Monoclinic K3Ba6SbAs2O3 from first principles

This crystal was derived from KBa2BiO (P4/mmm) by replacing 33.3% of the Bi by Sb in an ordered pattern, then replacing Bi by As.

Method
The geometry is from HSE06 (VASP, 520 eV cutoff) under symmetry constraints. Values from r2SCAN (VASP) follow a separate relaxation.

Computing times, on virtual CPUs of a shared Intel Xeon server
Method | k-points | One run
HSE06 (VASP) | 2×2×2 | 7.4 min on 12 CPUs
r2SCAN (VASP) | 4×4×3 | 4.6 min on 6 CPUs
LAK (VASP) | 4×4×3 | 14 min on 2 CPUs
M06-SX (VASP) | 2×2×2 | 3.8 min on 12 CPUs
One run is the wall time to compute the 15-atom cell from scratch, at fixed geometry with those k-points, plus any analysis of its bands, orbitals and charges, which differs between methods. Semilocal runs correct the energies, forces and stresses of HSE06 (VASP) for a coarse k-mesh, and a single run's time leaves them out.

A machine-learned potential finds that this structure, once disturbed, distorts and gains at least 8 meV per atom. Spin-orbit coupling is left out of the properties listed below, though the crystal holds Sb. The HSE06 k-mesh is coarse, which can put its gap about 0.05 eV off.

Structure
The crystal is monoclinic (C2/m). Its primitive cell in extended XYZ format, in Å:
15
Lattice="5.3425 0.0105 5.1699 0.0105 5.3425 5.1699 -5.3309 -5.3309 5.1476" pbc="T T T"
O 0.004 0.004 2.581
O 0.01 0.01 7.722
O 0.019 0.019 12.928
K -5.247 -5.247 5.171
K -0.076 -0.076 5.139
K 0.015 0.015 10.325
Ba -0.015 2.675 2.723
Ba 0.033 2.674 7.609
Ba 0.009 -2.657 7.74
Ba 2.675 -0.015 2.723
Ba 2.674 0.033 7.609
Ba -2.657 0.009 7.74
Sb -2.662 -2.662 5.155
As 2.645 2.645 5.161
As 2.715 2.715 10.341

Properties
Property | HSE06 | r2SCAN
Band gap (eV) | 0.99 | 0.76
Formation energy (eV/atom) | −1.559 | −1.699
Volume per atom (Å³) | 29.39 | 29.44
Harmonic-mean electron mass (m_e) | 0.219 | 0.222

In HSE06 the gap is direct; the valence edge is mainly As p and Sb p; the conduction edge is mainly Ba d. PBEsol in the program VASP disagrees on the band gap, giving 0.34 eV. Local-orbital LDA in the program SIESTA disagrees on the band gap, giving 0.35 eV.

Stability
At 0 K, the machine-learned potential MACE-MPA-0 finds it unstable, with imaginary vibration at the zone centre (down to 30i cm⁻¹).